Relaxed structures: Mg2CdO3

In Mg2CdO3, every Cd atom was replaced by Sn or Hg. Each began in the structure of Mg2CdO3, and the atoms and the lattice relaxed within its symmetry.

Mg2CdO3 (P2/m), relaxed in r2SCAN (VASP):
{"group": "P2/m", "cell": {"a": 5.414, "b": 3.11, "c": 7.673, "beta": 90.12}, "sites": [["Cd", "2n", 0.3324, 0.5, 0.1758], ["Mg", "1f", 0, 0.5, 0.5], ["Mg", "1g", 0.5, 0, 0.5], ["Mg", "2m", 0.1642, 0, 0.8283], ["O", "1b", 0, 0.5, 0], ["O", "1d", 0.5, 0, 0], ["O", "2m", 0.1506, 0, 0.3523], ["O", "2n", 0.3173, 0.5, 0.6579]]}

Mg2CdO3 (P2/m), relaxed in LDA (Quantum ESPRESSO):
{"group": "P2/m", "cell": {"a": 5.352, "b": 3.077, "c": 7.587, "beta": 90.12}, "sites": [["Cd", "2n", 0.3325, 0.5, 0.1762], ["Mg", "1f", 0, 0.5, 0.5], ["Mg", "1g", 0.5, 0, 0.5], ["Mg", "2m", 0.1646, 0, 0.8291], ["O", "1b", 0, 0.5, 0], ["O", "1d", 0.5, 0, 0], ["O", "2m", 0.1509, 0, 0.352], ["O", "2n", 0.3173, 0.5, 0.6581]]}

Mg2CdO3 (P2/m), relaxed in r2SCAN-L (VASP):
{"group": "P2/m", "cell": {"a": 5.423, "b": 3.11, "c": 7.68, "beta": 90.13}, "sites": [["Cd", "2n", 0.3325, 0.5, 0.1759], ["Mg", "1f", 0, 0.5, 0.5], ["Mg", "1g", 0.5, 0, 0.5], ["Mg", "2m", 0.1638, 0, 0.8279], ["O", "1b", 0, 0.5, 0], ["O", "1d", 0.5, 0, 0], ["O", "2m", 0.1501, 0, 0.3528], ["O", "2n", 0.3169, 0.5, 0.6576]]}

Mg2CdO3 (P2/m), relaxed in WC (SIESTA):
{"group": "P2/m", "cell": {"a": 5.437, "b": 3.13, "c": 7.706, "beta": 90.11}, "sites": [["Cd", "2n", 0.3325, 0.5, 0.1752], ["Mg", "1f", 0, 0.5, 0.5], ["Mg", "1g", 0.5, 0, 0.5], ["Mg", "2m", 0.1652, 0, 0.8298], ["O", "1b", 0, 0.5, 0], ["O", "1d", 0.5, 0, 0], ["O", "2m", 0.152, 0, 0.3508], ["O", "2n", 0.3186, 0.5, 0.6587]]}

Mg2SnO3 (P2/m), unstable to distortion according to a learned potential, relaxed in r2SCAN (VASP):
{"group": "P2/m", "cell": {"a": 6.037, "b": 3.087, "c": 7.842, "beta": 92.82}, "sites": [["Mg", "1f", 0, 0.5, 0.5], ["Mg", "1g", 0.5, 0, 0.5], ["Mg", "2m", 0.2413, 0, 0.7953], ["O", "1b", 0, 0.5, 0], ["O", "1d", 0.5, 0, 0], ["O", "2m", 0.059, 0, 0.327], ["O", "2n", 0.3235, 0.5, 0.6253], ["Sn", "2n", 0.2659, 0.5, 0.1787]]}

Mg2SnO3 (P2/m), unstable to distortion according to a learned potential, relaxed in PBEsol (VASP):
{"group": "P2/m", "cell": {"a": 5.897, "b": 3.124, "c": 7.856, "beta": 90.7}, "sites": [["Mg", "1f", 0, 0.5, 0.5], ["Mg", "1g", 0.5, 0, 0.5], ["Mg", "2m", 0.2055, 0, 0.8037], ["O", "1b", 0, 0.5, 0], ["O", "1d", 0.5, 0, 0], ["O", "2m", 0.0844, 0, 0.3362], ["O", "2n", 0.3199, 0.5, 0.6354], ["Sn", "2n", 0.2927, 0.5, 0.1753]]}

Mg2SnO3 (P2/m), unstable to distortion according to a learned potential, relaxed in r2SCAN-L (VASP):
{"group": "P2/m", "cell": {"a": 6.049, "b": 3.088, "c": 7.845, "beta": 92.86}, "sites": [["Mg", "1f", 0, 0.5, 0.5], ["Mg", "1g", 0.5, 0, 0.5], ["Mg", "2m", 0.2416, 0, 0.795], ["O", "1b", 0, 0.5, 0], ["O", "1d", 0.5, 0, 0], ["O", "2m", 0.0579, 0, 0.3275], ["O", "2n", 0.3242, 0.5, 0.6253], ["Sn", "2n", 0.2657, 0.5, 0.1789]]}

Mg2SnO3 (P2/m), unstable to distortion according to a learned potential, relaxed in WC (SIESTA):
{"group": "P2/m", "cell": {"a": 5.793, "b": 3.193, "c": 7.963, "beta": 90.49}, "sites": [["Mg", "1f", 0, 0.5, 0.5], ["Mg", "1g", 0.5, 0, 0.5], ["Mg", "2m", 0.1774, 0, 0.8117], ["O", "1b", 0, 0.5, 0], ["O", "1d", 0.5, 0, 0], ["O", "2m", 0.1113, 0, 0.3467], ["O", "2n", 0.3152, 0.5, 0.6442], ["Sn", "2n", 0.316, 0.5, 0.1758]]}

Mg2HgO3 (P2/m), unstable to distortion according to a learned potential, relaxed in PBEsol (VASP):
{"group": "P2/m", "cell": {"a": 5.502, "b": 3.151, "c": 7.821, "beta": 90.25}, "sites": [["Hg", "2n", 0.3326, 0.5, 0.1803], ["Mg", "1f", 0, 0.5, 0.5], ["Mg", "1g", 0.5, 0, 0.5], ["Mg", "2m", 0.1633, 0, 0.8276], ["O", "1b", 0, 0.5, 0], ["O", "1d", 0.5, 0, 0], ["O", "2m", 0.1441, 0, 0.3592], ["O", "2n", 0.3111, 0.5, 0.6552]]}

Mg2HgO3 (P2/m), unstable to distortion according to a learned potential, relaxed in LDA (Quantum ESPRESSO):
{"group": "P2/m", "cell": {"a": 5.445, "b": 3.115, "c": 7.741, "beta": 90.25}, "sites": [["Hg", "2n", 0.3327, 0.5, 0.1806], ["Mg", "1f", 0, 0.5, 0.5], ["Mg", "1g", 0.5, 0, 0.5], ["Mg", "2m", 0.1629, 0, 0.8272], ["O", "1b", 0, 0.5, 0], ["O", "1d", 0.5, 0, 0], ["O", "2m", 0.1439, 0, 0.3594], ["O", "2n", 0.3107, 0.5, 0.655]]}

Mg2HgO3 (P2/m), unstable to distortion according to a learned potential, relaxed in r2SCAN-L (VASP):
{"group": "P2/m", "cell": {"a": 5.521, "b": 3.152, "c": 7.84, "beta": 90.24}, "sites": [["Hg", "2n", 0.3324, 0.5, 0.1804], ["Mg", "1f", 0, 0.5, 0.5], ["Mg", "1g", 0.5, 0, 0.5], ["Mg", "2m", 0.1626, 0, 0.8255], ["O", "1b", 0, 0.5, 0], ["O", "1d", 0.5, 0, 0], ["O", "2m", 0.1419, 0, 0.3598], ["O", "2n", 0.3104, 0.5, 0.6541]]}

Mg2HgO3 (P2/m), unstable to distortion according to a learned potential, relaxed in WC (SIESTA):
{"group": "P2/m", "cell": {"a": 5.509, "b": 3.16, "c": 7.833, "beta": 90.3}, "sites": [["Hg", "2n", 0.3326, 0.5, 0.1802], ["Mg", "1f", 0, 0.5, 0.5], ["Mg", "1g", 0.5, 0, 0.5], ["Mg", "2m", 0.165, 0, 0.8297], ["O", "1b", 0, 0.5, 0], ["O", "1d", 0.5, 0, 0], ["O", "2m", 0.1454, 0, 0.3578], ["O", "2n", 0.3124, 0.5, 0.6559]]}

Mg2HgO3 (P2/m), held on the lattice of Mg2CdO3, relaxed in r2SCAN (VASP):
{"group": "P2/m", "cell": {"a": 5.414, "b": 3.11, "c": 7.673, "beta": 90.12}, "sites": [["Hg", "2n", 0.3331, 0.5, 0.1816], ["Mg", "1f", 0, 0.5, 0.5], ["Mg", "1g", 0.5, 0, 0.5], ["Mg", "2m", 0.1624, 0, 0.8272], ["O", "1b", 0, 0.5, 0], ["O", "1d", 0.5, 0, 0], ["O", "2m", 0.1425, 0, 0.3599], ["O", "2n", 0.3095, 0.5, 0.6542]]}

Mg2HgO3 (P2/m), held on the lattice of Mg2CdO3, relaxed in PBEsol (VASP):
{"group": "P2/m", "cell": {"a": 5.413, "b": 3.113, "c": 7.673, "beta": 90.12}, "sites": [["Hg", "2n", 0.3331, 0.5, 0.1818], ["Mg", "1f", 0, 0.5, 0.5], ["Mg", "1g", 0.5, 0, 0.5], ["Mg", "2m", 0.1632, 0, 0.8283], ["O", "1b", 0, 0.5, 0], ["O", "1d", 0.5, 0, 0], ["O", "2m", 0.143, 0, 0.3597], ["O", "2n", 0.3098, 0.5, 0.6546]]}

Mg2HgO3 (P2/m), held on the lattice of Mg2CdO3, relaxed in r2SCAN-L (VASP):
{"group": "P2/m", "cell": {"a": 5.423, "b": 3.11, "c": 7.68, "beta": 90.13}, "sites": [["Hg", "2n", 0.3334, 0.5, 0.1821], ["Mg", "1f", 0, 0.5, 0.5], ["Mg", "1g", 0.5, 0, 0.5], ["Mg", "2m", 0.1618, 0, 0.827], ["O", "1b", 0, 0.5, 0], ["O", "1d", 0.5, 0, 0], ["O", "2m", 0.1415, 0, 0.3605], ["O", "2n", 0.3087, 0.5, 0.6538]]}

Mg2HgO3 (P2/m), held on the lattice of Mg2CdO3, relaxed in WC (SIESTA):
{"group": "P2/m", "cell": {"a": 5.438, "b": 3.131, "c": 7.706, "beta": 90.1}, "sites": [["Hg", "2n", 0.3329, 0.5, 0.1811], ["Mg", "1f", 0, 0.5, 0.5], ["Mg", "1g", 0.5, 0, 0.5], ["Mg", "2m", 0.1647, 0, 0.8299], ["O", "1b", 0, 0.5, 0], ["O", "1d", 0.5, 0, 0], ["O", "2m", 0.1442, 0, 0.3582], ["O", "2n", 0.3113, 0.5, 0.6552]]}
